Relaxed structures: PbS

Biaxial strain was applied to PbS in the (001) plane. Positive strain is tensile. The atoms and the rest of the lattice relaxed, so that the only stress is the imposed one.

PbS (Amm2), relaxed in PBEsol (VASP) (doubtful: two programs disagree under PBEsol):
{"group": "Amm2", "cell": {"a": 4.081, "b": 10.291, "c": 8.198}, "sites": [["Pb", "2a", 0, 0, 0.0051], ["Pb", "4e", 0.5, 0.2349, 0.2336], ["S", "2b", 0.5, 0, 0.7846], ["S", "4d", 0, 0.2218, 0.4588]]}

PbS (Amm2), +0.5% biaxial strain in the (001) plane, relaxed in HSE06 (VASP):
{"group": "Amm2", "cell": {"a": 4.138, "b": 11.229, "c": 8.558}, "sites": [["Pb", "2a", 0, 0, 0.9984], ["Pb", "4e", 0.5, 0.2454, 0.7418], ["S", "2b", 0.5, 0, 0.7901], ["S", "4d", 0, 0.2434, 0.4513]]}

PbS (Amm2), +0.5% biaxial strain in the (001) plane, relaxed in PBEsol (VASP):
{"group": "Amm2", "cell": {"a": 4.101, "b": 10.341, "c": 8.172}, "sites": [["Pb", "2a", 0, 0, 0.0065], ["Pb", "4e", 0.5, 0.2366, 0.2326], ["S", "2b", 0.5, 0, 0.7859], ["S", "4d", 0, 0.2231, 0.4585]]}

PbS (Amm2), +0.5% biaxial strain in the (001) plane, relaxed in r2SCAN (VASP):
{"group": "Amm2", "cell": {"a": 4.143, "b": 10.594, "c": 8.454}, "sites": [["Pb", "2a", 0, 0, 0.9993], ["Pb", "4e", 0.5, 0.2396, 0.2403], ["S", "2b", 0.5, 0, 0.7871], ["S", "4d", 0, 0.2278, 0.4538]]}

PbS (Amm2), +1% biaxial strain in the (001) plane, relaxed in HSE06 (VASP):
{"group": "Amm2", "cell": {"a": 4.158, "b": 11.285, "c": 8.527}, "sites": [["Pb", "2a", 0, 0, 0.999], ["Pb", "4e", 0.5, 0.2439, 0.7412], ["S", "2b", 0.5, 0, 0.7908], ["S", "4d", 0, 0.2447, 0.4511]]}

PbS (Amm2), +1% biaxial strain in the (001) plane, relaxed in PBEsol (VASP):
{"group": "Amm2", "cell": {"a": 4.122, "b": 10.393, "c": 8.146}, "sites": [["Pb", "2a", 0, 0, 0.0078], ["Pb", "4e", 0.5, 0.2383, 0.2317], ["S", "2b", 0.5, 0, 0.7873], ["S", "4d", 0, 0.2245, 0.4581]]}

PbS (Amm2), +1% biaxial strain in the (001) plane, relaxed in r2SCAN (VASP):
{"group": "Amm2", "cell": {"a": 4.163, "b": 10.647, "c": 8.424}, "sites": [["Pb", "2a", 0, 0, 0.0003], ["Pb", "4e", 0.5, 0.2412, 0.2397], ["S", "2b", 0.5, 0, 0.7879], ["S", "4d", 0, 0.2291, 0.4535]]}

PbS (Amm2), +1.5% biaxial strain in the (001) plane, relaxed in HSE06 (VASP) (doubtful: two programs disagree under PBEsol):
{"group": "Amm2", "cell": {"a": 4.179, "b": 11.341, "c": 8.511}, "sites": [["Pb", "2a", 0, 0, 0.9992], ["Pb", "4e", 0.5, 0.2426, 0.7412], ["S", "2b", 0.5, 0, 0.7914], ["S", "4d", 0, 0.2459, 0.4508]]}

PbS (Amm2), +1.5% biaxial strain in the (001) plane, relaxed in PBEsol (VASP) (doubtful: two programs disagree under PBEsol):
{"group": "Amm2", "cell": {"a": 4.142, "b": 10.444, "c": 8.12}, "sites": [["Pb", "2a", 0, 0, 0.0089], ["Pb", "4e", 0.5, 0.2399, 0.2309], ["S", "2b", 0.5, 0, 0.7884], ["S", "4d", 0, 0.2258, 0.4577]]}

PbS (Amm2), +1.5% biaxial strain in the (001) plane, relaxed in r2SCAN (VASP) (doubtful: two programs disagree under PBEsol):
{"group": "Amm2", "cell": {"a": 4.184, "b": 10.7, "c": 8.391}, "sites": [["Pb", "2a", 0, 0, 0.0013], ["Pb", "4e", 0.5, 0.2429, 0.2388], ["S", "2b", 0.5, 0, 0.789], ["S", "4d", 0, 0.2305, 0.4533]]}

PbS (Amm2), +1.5% biaxial strain in the (001) plane, other dimensions held, relaxed in HSE06 (VASP):
{"group": "Amm2", "cell": {"a": 4.179, "b": 11.341, "c": 8.59}, "sites": [["Pb", "2a", 0, 0, 0.9979], ["Pb", "4e", 0.5, 0.2425, 0.7428], ["S", "2b", 0.5, 0, 0.7921], ["S", "4d", 0, 0.2461, 0.4495]]}

PbS (Amm2), +1.5% biaxial strain in the (001) plane, other dimensions held, relaxed in PBEsol (VASP):
{"group": "Amm2", "cell": {"a": 4.142, "b": 10.444, "c": 8.199}, "sites": [["Pb", "2a", 0, 0, 0.0078], ["Pb", "4e", 0.5, 0.24, 0.2325], ["S", "2b", 0.5, 0, 0.7893], ["S", "4d", 0, 0.2262, 0.4562]]}

PbS (Amm2), +1.5% biaxial strain in the (001) plane, other dimensions held, relaxed in r2SCAN (VASP):
{"group": "Amm2", "cell": {"a": 4.184, "b": 10.7, "c": 8.489}, "sites": [["Pb", "2a", 0, 0, 0.0001], ["Pb", "4e", 0.5, 0.2429, 0.2406], ["S", "2b", 0.5, 0, 0.7901], ["S", "4d", 0, 0.2307, 0.4516]]}
